Relaxed structures: NiMnSb

Films of NiMnSb with (110) faces were cut to different thicknesses. Each has the bulk's composition, and bare surfaces. The in-plane lattice was held at the bulk's, and all atoms relaxed.

The (110) surface of NiMnSb (F-43m), 4.1 Å film, spin-polarized, relaxed in PBEsol (VASP):
6
Lattice="5.8195 0 0 0 4.115 0 0 0 15.0575" pbc="T T F"
Sb 4.352 0 6.387
Ni 2.876 2.058 6.612
Mn 1.501 0 6.668
Ni 5.786 0 8.445
Mn 4.411 2.058 8.389
Sb 1.443 2.058 8.671

The (110) surface of NiMnSb (F-43m), 6.2 Å film, spin-polarized, relaxed in PBEsol (VASP):
9
Lattice="5.8195 0 0 0 4.115 0 0 0 17.115" pbc="T T F"
Sb 4.4 0 6.393
Mn 1.507 0 6.608
Ni 2.916 2.058 6.624
Ni 5.761 0 8.558
Sb 1.365 2.058 8.558
Mn 4.325 2.058 8.558
Mn 1.507 0 10.507
Ni 2.916 2.058 10.491
Sb 4.4 0 10.722

The (110) surface of NiMnSb (F-43m), 8.2 Å film, spin-polarized, relaxed in PBEsol (VASP):
12
Lattice="5.8195 0 0 0 4.115 0 0 0 19.1725" pbc="T T F"
Sb 4.414 0 6.392
Mn 1.516 0 6.607
Ni 2.931 2.058 6.634
Mn 4.333 2.058 8.542
Ni 5.779 0 8.562
Sb 1.394 2.058 8.582
Mn 1.423 0 10.631
Sb 4.304 0 10.59
Ni 2.869 2.058 10.611
Ni 0.022 0 12.538
Mn 4.426 2.058 12.566
Sb 1.505 2.058 12.78

The (110) surface of NiMnSb (F-43m), 10.3 Å film, spin-polarized, relaxed in PBEsol (VASP):
15
Lattice="5.8195 0 0 0 4.115 0 0 0 21.23" pbc="T T F"
Sb 4.424 0 6.394
Mn 1.53 0 6.608
Ni 2.936 2.058 6.626
Mn 4.341 2.058 8.537
Ni 5.788 0 8.574
Sb 1.405 2.058 8.569
Mn 1.428 0 10.615
Sb 4.323 0 10.615
Ni 2.869 2.058 10.615
Ni 5.788 0 12.656
Sb 1.405 2.058 12.661
Mn 4.341 2.058 12.693
Mn 1.53 0 14.622
Ni 2.936 2.058 14.604
Sb 4.424 0 14.836
